Relaxed structures: Sr2PbHf3O9

In Sr2PbHf3O9 at 4 GPa, every Sr atom was replaced by Ca or Ba. Each began in the structure of Sr2PbHf3O9, and the atoms and the lattice relaxed at 4 GPa within its symmetry.

Ca2PbHf3O9 (P4/mmm), at 4 GPa, relaxed in PBE (VASP):
{"group": "P4/mmm", "cell": {"a": 4.085, "c": 12.265}, "sites": [["Ca", "2g", 0, 0, 0.3345], ["Hf", "1d", 0.5, 0.5, 0.5], ["Hf", "2h", 0.5, 0.5, 0.1694], ["O", "1c", 0.5, 0.5, 0], ["O", "2e", 0, 0.5, 0.5], ["O", "2h", 0.5, 0.5, 0.3344], ["O", "4i", 0, 0.5, 0.1744], ["Pb", "1a", 0, 0, 0]]}

Ba2PbHf3O9 (P4/mmm), at 4 GPa, relaxed in PBE (VASP):
{"group": "P4/mmm", "cell": {"a": 4.148, "c": 12.438}, "sites": [["Ba", "2g", 0, 0, 0.3324], ["Hf", "1d", 0.5, 0.5, 0.5], ["Hf", "2h", 0.5, 0.5, 0.1647], ["O", "1c", 0.5, 0.5, 0], ["O", "2e", 0, 0.5, 0.5], ["O", "2h", 0.5, 0.5, 0.3325], ["O", "4i", 0, 0.5, 0.1656], ["Pb", "1a", 0, 0, 0]]}
